Relaxed structures: Y2ScCu3

Films of Y2ScCu3 were cut with (110) or (101) faces. Each has the bulk's composition, and bare surfaces. Indices refer to the conventional cell of the ordered crystal (P4/mmm). On the cubic axes of the simpler crystal in which Sc and Y aren't told apart, (110) is of the type {110} and (101) is of the type {310}. The in-plane lattice was held at the bulk's, and all atoms relaxed.

Y2ScCu3 (P4/mmm), relaxed in PBEsol:
{"group": "P4/mmm", "cell": {"a": 3.36, "c": 10.029}, "sites": [["Cu", "1d", 0.5, 0.5, 0.5], ["Cu", "2h", 0.5, 0.5, 0.1433], ["Sc", "1a", 0, 0, 0], ["Y", "2g", 0, 0, 0.3261]]}

Y2ScCu3 (P4/mmm), relaxed in r2SCAN+D3(BJ)-ATM:
{"group": "P4/mmm", "cell": {"a": 3.376, "c": 10.093}, "sites": [["Cu", "1d", 0.5, 0.5, 0.5], ["Cu", "2h", 0.5, 0.5, 0.1428], ["Sc", "1a", 0, 0, 0], ["Y", "2g", 0, 0, 0.3258]]}

The (110) surface of Y2ScCu3 (P4/mmm), 9.5 Å film, relaxed in r2SCAN:
24
Lattice="10.14 0 0 0 4.7985 0 0 0 20.1183" pbc="T T F"
Y 3.313 2.399 6.317
Y 6.827 2.399 6.317
Sc 0 2.399 6.582
Cu 5.07 0 6.683
Cu 1.435 0 6.785
Cu 8.705 0 6.785
Cu 5.07 2.399 8.536
Cu 1.542 2.399 8.661
Cu 8.598 2.399 8.661
Y 3.329 0 8.885
Y 6.811 0 8.885
Sc 0 0 9.008
Sc 0 2.399 11.11
Y 3.329 2.399 11.234
Y 6.811 2.399 11.234
Cu 1.542 0 11.457
Cu 8.598 0 11.457
Cu 5.07 0 11.582
Cu 1.435 2.399 13.333
Cu 8.705 2.399 13.333
Cu 5.07 2.399 13.435
Sc 0 0 13.537
Y 3.313 0 13.802
Y 6.827 0 13.802

The (110) surface of Y2ScCu3 (P4/mmm), 9.5 Å film, relaxed in PBEsol:
24
Lattice="10.0294 0 0 0 4.7514 0 0 0 20.1183" pbc="T T F"
Y 3.276 2.376 6.357
Y 6.754 2.376 6.357
Sc 0 2.376 6.583
Cu 5.015 0 6.727
Cu 1.429 0 6.818
Cu 8.601 0 6.818
Cu 5.015 2.376 8.557
Cu 1.523 2.376 8.665
Cu 8.507 2.376 8.665
Y 3.292 0 8.908
Y 6.738 0 8.908
Sc 0 0 9.015
Sc 0 2.376 11.103
Y 3.292 2.376 11.21
Y 6.738 2.376 11.21
Cu 1.523 0 11.453
Cu 8.507 0 11.453
Cu 5.015 0 11.561
Cu 1.429 2.376 13.3
Cu 8.601 2.376 13.3
Cu 5.015 2.376 13.391
Sc 0 0 13.536
Y 3.276 0 13.762
Y 6.754 0 13.762

The (110) surface of Y2ScCu3 (P4/mmm), 9.5 Å film, relaxed in r2SCAN+D3(BJ)-ATM:
24
Lattice="10.0932 0 0 0 4.7745 0 0 0 20.1183" pbc="T T F"
Y 3.297 2.387 6.317
Y 6.797 2.387 6.317
Sc 0 2.387 6.58
Cu 5.047 0 6.695
Cu 1.432 0 6.795
Cu 8.661 0 6.795
Cu 5.047 2.387 8.539
Cu 1.536 2.387 8.662
Cu 8.558 2.387 8.662
Y 3.314 0 8.894
Y 6.78 0 8.894
Sc 0 0 9.015
Sc 0 2.387 11.103
Y 3.314 2.387 11.224
Y 6.78 2.387 11.224
Cu 1.536 0 11.456
Cu 8.558 0 11.456
Cu 5.047 0 11.579
Cu 1.432 2.387 13.323
Cu 8.661 2.387 13.323
Cu 5.047 2.387 13.423
Sc 0 0 13.539
Y 3.297 0 13.802
Y 6.797 0 13.802

The (101) surface of Y2ScCu3 (P4/mmm), 12.7 Å film, relaxed in r2SCAN:
24
Lattice="10.6926 0 0 0 3.393 0 0 0 24.8209" pbc="T T F"
Y 6.26 0 6.622
Cu 0.612 1.697 6.589
Sc 9.512 0 7.778
Cu 4.414 1.697 7.903
Y 2.104 0 8.406
Cu 7.533 1.697 8.551
Cu 10.474 1.697 9.762
Y 5.396 0 9.893
Cu 3.154 1.697 10.566
Sc 8.507 0 10.799
Y 1.052 0 11.782
Cu 6.589 1.697 12.137
Cu 9.439 1.697 12.684
Y 4.282 0 13.039
Sc 7.52 0 14.022
Cu 2.18 1.697 14.255
Y 10.631 0 14.928
Cu 5.553 1.697 15.059
Cu 8.494 1.697 16.27
Y 3.231 0 16.415
Cu 0.921 1.697 16.917
Sc 6.515 0 17.043
Y 9.767 0 18.199
Cu 4.723 1.697 18.232

The (101) surface of Y2ScCu3 (P4/mmm), 12.7 Å film, relaxed in PBEsol:
24
Lattice="10.5772 0 0 0 3.3597 0 0 0 24.8209" pbc="T T F"
Y 6.182 0 6.669
Cu 0.592 1.68 6.664
Sc 9.387 0 7.814
Cu 4.358 1.68 7.947
Y 2.067 0 8.446
Cu 7.414 1.68 8.602
Cu 10.381 1.68 9.773
Y 5.328 0 9.918
Cu 3.097 1.68 10.588
Sc 8.412 0 10.806
Y 1.036 0 11.798
Cu 6.529 1.68 12.131
Cu 9.325 1.68 12.69
Y 4.241 0 13.023
Sc 7.442 0 14.015
Cu 2.18 1.68 14.233
Y 10.526 0 14.903
Cu 5.473 1.68 15.048
Cu 8.44 1.68 16.219
Y 3.21 0 16.375
Cu 0.919 1.68 16.874
Sc 6.468 0 17.007
Y 9.672 0 18.152
Cu 4.685 1.68 18.157

The (101) surface of Y2ScCu3 (P4/mmm), 12.7 Å film, relaxed in r2SCAN+D3(BJ)-ATM:
24
Lattice="10.6429 0 0 0 3.376 0 0 0 24.8209" pbc="T T F"
Y 6.232 0 6.635
Cu 0.611 1.688 6.597
Sc 9.467 0 7.793
Cu 4.389 1.688 7.918
Y 2.089 0 8.419
Cu 7.494 1.688 8.575
Cu 10.43 1.688 9.774
Y 5.371 0 9.906
Cu 3.135 1.688 10.577
Sc 8.465 0 10.804
Y 1.049 0 11.79
Cu 6.559 1.688 12.136
Cu 9.393 1.688 12.685
Y 4.261 0 13.031
Sc 7.488 0 14.017
Cu 2.175 1.688 14.244
Y 10.582 0 14.915
Cu 5.523 1.688 15.047
Cu 8.459 1.688 16.245
Y 3.221 0 16.402
Cu 0.92 1.688 16.903
Sc 6.486 0 17.028
Y 9.721 0 18.186
Cu 4.699 1.688 18.224
